Relaxed structures: Ni2GeSi

In Ni2GeSi, one Si atom in 8 was replaced by Zn or In. All runs used one cell of 32 atoms, in which the atoms and the lattice relaxed.

Zn substituting for Si in Ni2GeSi (P21/m), 1 in 8, relaxed in PBEsol:
32
Lattice="-5.2673 0 5.7121 5.2639 0 5.709 -5.2656 6.6565 0.0015" pbc="T T T"
Ni -5.336 5.816 1.032
Ni -2.628 2.525 1.714
Ge 1.03 0.832 2.333
Ge -4.309 4.151 2.401
Ge -0.997 2.455 3.385
Ge -6.263 5.866 3.386
Ni -2.707 0.832 3.922
Ni 2.673 0.832 3.995
Ni -2.622 4.136 3.999
Ni 0.158 0.832 4.647
Ni -5.201 4.155 4.688
Ni 0.065 4.166 4.686
Si -3.595 2.471 5.284
Si 1.684 2.509 5.257
Si -8.86 5.849 5.285
Si -3.582 5.812 5.259
Si -1.667 4.136 6.145
Si -6.933 4.184 6.147
Zn -1.67 0.832 6.187
Si 3.608 0.832 6.176
Ni -5.338 2.504 6.743
Ni -0.023 2.56 6.73
Ni -5.288 5.761 6.731
Ni -2.63 5.795 7.424
Ni -2.705 2.602 7.477
Ni -7.971 5.719 7.478
Ge 0.959 0.832 7.978
Ge -4.311 4.169 8.112
Ge -0.997 2.504 9.035
Ge -6.263 5.816 9.036
Ni -2.623 4.185 9.709
Ni 0.037 0.832 10.382

Zn substituting for Si in Ni2GeSi (P21/m), 1 in 8, relaxed in r2SCAN:
32
Lattice="-5.2677 0 5.7683 5.2594 0 5.7607 -5.2635 6.668 0.0038" pbc="T T T"
Ni -5.324 5.826 1.051
Ni -2.622 2.526 1.713
Ge 1.036 0.833 2.366
Ge -4.305 4.16 2.439
Ge -1.004 2.461 3.4
Ge -6.267 5.874 3.404
Ni -2.714 0.833 3.978
Ni 2.665 0.833 4.048
Ni -2.629 4.147 4.054
Ni 0.145 0.833 4.671
Ni -5.211 4.166 4.727
Ni 0.053 4.169 4.723
Si -3.596 2.479 5.344
Si 1.676 2.509 5.318
Si -3.588 5.825 5.322
Si -8.86 5.856 5.348
Zn -1.662 0.833 6.24
Si 3.607 0.833 6.22
Si -1.669 4.144 6.193
Si -6.932 4.191 6.197
Ni -5.328 2.509 6.816
Ni -0.015 2.567 6.807
Ni -5.279 5.768 6.811
Ni -2.702 2.614 7.533
Ni -7.966 5.721 7.537
Ni -2.626 5.809 7.477
Ge 0.957 0.833 8.07
Ge -4.309 4.175 8.204
Ge -1.004 2.509 9.109
Ge -6.268 5.825 9.113
Ni -2.633 4.188 9.818
Ni 0.025 0.833 10.472

In substituting for Si in Ni2GeSi (P21/m), 1 in 8, relaxed in PBEsol:
32
Lattice="-5.3056 0 5.7287 5.2983 0 5.722 -5.3019 6.7174 0.0033" pbc="T T T"
Ni -5.384 5.862 1.04
Ni -2.648 2.551 1.713
Ge 1.049 0.84 2.318
Ge -4.352 4.197 2.444
Ge -1.013 2.455 3.383
Ge -6.315 5.941 3.387
Ni -2.777 0.84 3.925
Ni 2.709 0.84 4.003
Ni -2.634 4.158 4.015
Ni 0.238 0.84 4.606
Ni -5.249 4.22 4.702
Ni 0.053 4.177 4.699
Si -3.688 2.529 5.268
Si 1.722 2.542 5.256
Si -8.99 5.867 5.271
Si -3.58 5.855 5.26
In -1.647 0.84 6.238
Si 3.633 0.84 6.201
Si -6.981 4.215 6.166
Si -1.679 4.182 6.163
Ni -5.388 2.535 6.765
Ni 0.038 2.64 6.757
Ni -5.264 5.757 6.76
Ni -2.652 5.846 7.438
Ni -2.747 2.687 7.519
Ni -8.049 5.709 7.522
Ge 0.964 0.84 7.983
Ge -4.356 4.199 8.17
Ge -1.014 2.546 9.075
Ge -6.316 5.851 9.078
Ni -2.638 4.239 9.74
Ni 0.007 0.84 10.402

In substituting for Si in Ni2GeSi (P21/m), 1 in 8, relaxed in r2SCAN:
32
Lattice="-5.3051 0 5.7866 5.2945 0 5.7767 -5.2998 6.7311 0.005" pbc="T T T"
Ni -5.37 5.876 1.058
Ni -2.64 2.551 1.712
Ge 1.058 0.841 2.35
Ge -4.347 4.209 2.482
Ge -1.019 2.466 3.401
Ge -6.319 5.948 3.406
Ni -2.781 0.841 3.98
Ni 2.699 0.841 4.063
Ni -2.643 4.174 4.071
Ni 0.223 0.841 4.626
Ni -5.257 4.229 4.744
Ni 0.043 4.185 4.739
Si -3.688 2.538 5.33
Si 1.712 2.543 5.322
Si -8.988 5.876 5.335
Si -3.588 5.871 5.327
Si 3.633 0.841 6.247
Si -6.98 4.219 6.218
Si -1.68 4.195 6.213
In -1.638 0.841 6.293
Ni -5.376 2.538 6.84
Ni 0.043 2.651 6.839
Ni -5.257 5.763 6.844
Ni -2.646 5.863 7.494
Ni -2.74 2.701 7.576
Ni -8.04 5.712 7.581
Ge 0.964 0.841 8.079
Ge -4.352 4.205 8.263
Ge -1.022 2.551 9.153
Ge -6.321 5.863 9.158
Ni -2.648 4.24 9.853
Ni -0.005 0.841 10.494
